Relaxed structures: Ti2HfNb2C5

In Ti2HfNb2C5, one Nb atom in 8 (site 2 of 2) was replaced by Ta or W. All runs used one cell of 40 atoms, in which the atoms and the lattice relaxed.

Ti2HfNb2C5 (R3m), relaxed in r2SCAN:
{"group": "R3m", "cell": {"a": 3.155, "c": 38.512}, "sites": [["C", "3a", 0, 0, 0.0992], ["C", "3a", 0, 0, 0.3015], ["C", "3a", 0, 0, 0.4967], ["C", "3a", 0, 0, 0.7018], ["C", "3a", 0, 0, 0.901], ["Hf", "3a", 0, 0, 0.1981], ["Nb", "3a", 0, 0, 0.0017], ["Nb", "3a", 0, 0, 0.6013], ["Ti", "3a", 0, 0, 0.401], ["Ti", "3a", 0, 0, 0.7977]]}

Ti2HfNb2C5 (R3m), relaxed in PBEsol:
{"group": "R3m", "cell": {"a": 3.132, "c": 38.219}, "sites": [["C", "3a", 0, 0, 0.0992], ["C", "3a", 0, 0, 0.3015], ["C", "3a", 0, 0, 0.4965], ["C", "3a", 0, 0, 0.702], ["C", "3a", 0, 0, 0.901], ["Hf", "3a", 0, 0, 0.198], ["Nb", "3a", 0, 0, 0.0019], ["Nb", "3a", 0, 0, 0.6013], ["Ti", "3a", 0, 0, 0.401], ["Ti", "3a", 0, 0, 0.7976]]}

Ti2HfNb2C5 (R3m), relaxed in HSE06:
{"group": "R3m", "cell": {"a": 3.139, "c": 38.343}, "sites": [["C", "3a", 0, 0, 0.0991], ["C", "3a", 0, 0, 0.3016], ["C", "3a", 0, 0, 0.4964], ["C", "3a", 0, 0, 0.7018], ["C", "3a", 0, 0, 0.9013], ["Hf", "3a", 0, 0, 0.1982], ["Nb", "3a", 0, 0, 0.0016], ["Nb", "3a", 0, 0, 0.6016], ["Ti", "3a", 0, 0, 0.4008], ["Ti", "3a", 0, 0, 0.7976]]}

Ta substituting for Nb (site 2 of 2) in Ti2HfNb2C5 (R3m), 1 in 8, relaxed in r2SCAN:
{"group": "R3m", "cell": {"a": 6.309, "c": 38.503}, "sites": [["C", "3a", 0, 0, 0.099], ["C", "3a", 0, 0, 0.2982], ["C", "3a", 0, 0, 0.5033], ["C", "3a", 0, 0, 0.6985], ["C", "3a", 0, 0, 0.9008], ["C", "9b", 0.0001, 0.5, 0.9008], ["C", "9b", 0.0003, 0.5001, 0.5032], ["C", "9b", 0.0016, 0.5008, 0.0988], ["C", "9b", 0.1667, 0.3335, 0.6316], ["C", "9b", 0.1676, 0.3352, 0.032], ["Hf", "3a", 0, 0, 0.8018], ["Hf", "9b", 0.0002, 0.5001, 0.802], ["Nb", "3a", 0, 0, 0.9983], ["Nb", "9b", 0.1668, 0.3335, 0.3316], ["Nb", "9b", 0.1668, 0.3336, 0.732], ["Ta", "3a", 0, 0, 0.3989], ["Ti", "3a", 0, 0, 0.2023], ["Ti", "3a", 0, 0, 0.5991], ["Ti", "9b", 0, 0.5, 0.2023], ["Ti", "9b", 0.0001, 0.5001, 0.599]]}

Ta substituting for Nb (site 2 of 2) in Ti2HfNb2C5 (R3m), 1 in 8, relaxed in PBEsol:
{"group": "R3m", "cell": {"a": 6.264, "c": 38.212}, "sites": [["C", "3a", 0, 0, 0.202], ["C", "3a", 0, 0, 0.401], ["C", "3a", 0, 0, 0.5992], ["C", "3a", 0, 0, 0.8016], ["C", "3a", 0, 0, 0.9964], ["C", "9b", 0.0001, 0.5001, 0.202], ["C", "9b", 0.0014, 0.5007, 0.8014], ["C", "9b", 0.1667, 0.3334, 0.9325], ["C", "9b", 0.1668, 0.3336, 0.3298], ["C", "9b", 0.1673, 0.3345, 0.7345], ["Hf", "3a", 0, 0, 0.6981], ["Hf", "9b", 0.1668, 0.3335, 0.0313], ["Nb", "3a", 0, 0, 0.5019], ["Nb", "9b", 0.0001, 0.5001, 0.5019], ["Nb", "9b", 0.0002, 0.5001, 0.1013], ["Ta", "3a", 0, 0, 0.1012], ["Ti", "3a", 0, 0, 0.2976], ["Ti", "3a", 0, 0, 0.901], ["Ti", "9b", "1/6", 0.3333, 0.6309], ["Ti", "9b", 0.1667, 0.3335, 0.2343]]}

Ta substituting for Nb (site 2 of 2) in Ti2HfNb2C5 (R3m), 1 in 8, relaxed in HSE06:
{"group": "R3m", "cell": {"a": 6.279, "c": 38.338}, "sites": [["C", "3a", 0, 0, 0.2018], ["C", "3a", 0, 0, 0.4013], ["C", "3a", 0, 0, 0.5991], ["C", "3a", 0, 0, 0.8016], ["C", "3a", 0, 0, 0.9964], ["C", "9b", 0.0001, 0.5, 0.2018], ["C", "9b", 0.0013, 0.5006, 0.8015], ["C", "9b", 0.1667, 0.3334, 0.9324], ["C", "9b", 0.1668, 0.3335, 0.3298], ["C", "9b", 0.1672, 0.3343, 0.7348], ["Hf", "3a", 0, 0, 0.6983], ["Hf", "9b", 0.1668, 0.3336, 0.0315], ["Nb", "3a", 0, 0, 0.5016], ["Nb", "9b", 0.0003, 0.5001, 0.5017], ["Nb", "9b", 0.0003, 0.5001, 0.1016], ["Ta", "3a", 0, 0, 0.1014], ["Ti", "3a", 0, 0, 0.2976], ["Ti", "3a", 0, 0, 0.9008], ["Ti", "9b", 0.1667, 0.3334, 0.631], ["Ti", "9b", 0.1667, 0.3334, 0.2342]]}

W substituting for Nb (site 2 of 2) in Ti2HfNb2C5 (R3m), 1 in 8, relaxed in r2SCAN:
{"group": "R3m", "cell": {"a": 6.297, "c": 38.475}, "sites": [["C", "3a", 0, 0, 0.2016], ["C", "3a", 0, 0, 0.4011], ["C", "3a", 0, 0, 0.5992], ["C", "3a", 0, 0, 0.8013], ["C", "3a", 0, 0, 0.9969], ["C", "9b", 0.0001, 0.5, 0.5992], ["C", "9b", 0.0005, 0.5003, 0.2016], ["C", "9b", 0.0036, 0.5018, 0.801], ["C", "9b", 0.1669, 0.3338, 0.3303], ["C", "9b", 0.1689, 0.3379, 0.7348], ["Hf", "3a", 0, 0, 0.6986], ["Hf", "9b", 0, 0.5, 0.6981], ["Nb", "3a", 0, 0, 0.5012], ["Nb", "9b", 0.1667, 0.3333, 0.4347], ["Nb", "9b", 0.1667, 0.3335, 0.8349], ["Ti", "3a", 0, 0, 0.2977], ["Ti", "3a", 0, 0, 0.9011], ["Ti", "9b", 0, 0.5, 0.9009], ["Ti", "9b", 0.0003, 0.5002, 0.2978], ["W", "3a", 0, 0, 0.1014]]}

W substituting for Nb (site 2 of 2) in Ti2HfNb2C5 (R3m), 1 in 8, relaxed in PBEsol:
{"group": "R3m", "cell": {"a": 6.252, "c": 38.19}, "sites": [["C", "3a", 0, 0, 0.0992], ["C", "3a", 0, 0, 0.3014], ["C", "3a", 0, 0, 0.4966], ["C", "3a", 0, 0, 0.7019], ["C", "3a", 0, 0, 0.9011], ["C", "9b", 0, 0.5, 0.0992], ["C", "9b", 0.0005, 0.5002, 0.7018], ["C", "9b", 0.0035, 0.5017, 0.3011], ["C", "9b", 0.1669, 0.3338, 0.83], ["C", "9b", 0.1689, 0.3379, 0.2347], ["Hf", "3a", 0, 0, 0.1985], ["Hf", "9b", 0.1667, 0.3334, 0.5314], ["Nb", "3a", 0, 0, 0.0014], ["Nb", "9b", 0.0001, 0.5, 0.6014], ["Nb", "9b", 0.1667, 0.3334, 0.3351], ["Ti", "3a", 0, 0, 0.4011], ["Ti", "3a", 0, 0, 0.7976], ["Ti", "9b", 0, 0.5, 0.4009], ["Ti", "9b", 0.0003, 0.5002, 0.7977], ["W", "3a", 0, 0, 0.6013]]}

W substituting for Nb (site 2 of 2) in Ti2HfNb2C5 (R3m), 1 in 8, relaxed in HSE06:
{"group": "R3m", "cell": {"a": 6.266, "c": 38.301}, "sites": [["C", "3a", 0, 0, 0.0034], ["C", "3a", 0, 0, 0.1986], ["C", "3a", 0, 0, 0.4009], ["C", "3a", 0, 0, 0.5986], ["C", "3a", 0, 0, 0.7983], ["C", "9b", 0.0004, 0.5002, 0.0034], ["C", "9b", 0.0041, 0.5021, 0.5983], ["C", "9b", 0.1667, 0.3334, 0.7343], ["C", "9b", 0.1669, 0.3338, 0.1317], ["C", "9b", 0.1681, 0.3363, 0.5322], ["Hf", "3a", 0, 0, 0.3013], ["Hf", "9b", 0.1667, 0.3334, 0.6351], ["Nb", "3a", 0, 0, 0.499], ["Nb", "9b", 0.0001, 0.5001, 0.8985], ["Nb", "9b", 0.0002, 0.5001, 0.4985], ["Ti", "3a", 0, 0, 0.099], ["Ti", "3a", 0, 0, 0.7023], ["Ti", "9b", 0, 0.5, 0.0992], ["Ti", "9b", 0.1669, 0.3337, 0.0356], ["W", "3a", 0, 0, 0.8982]]}
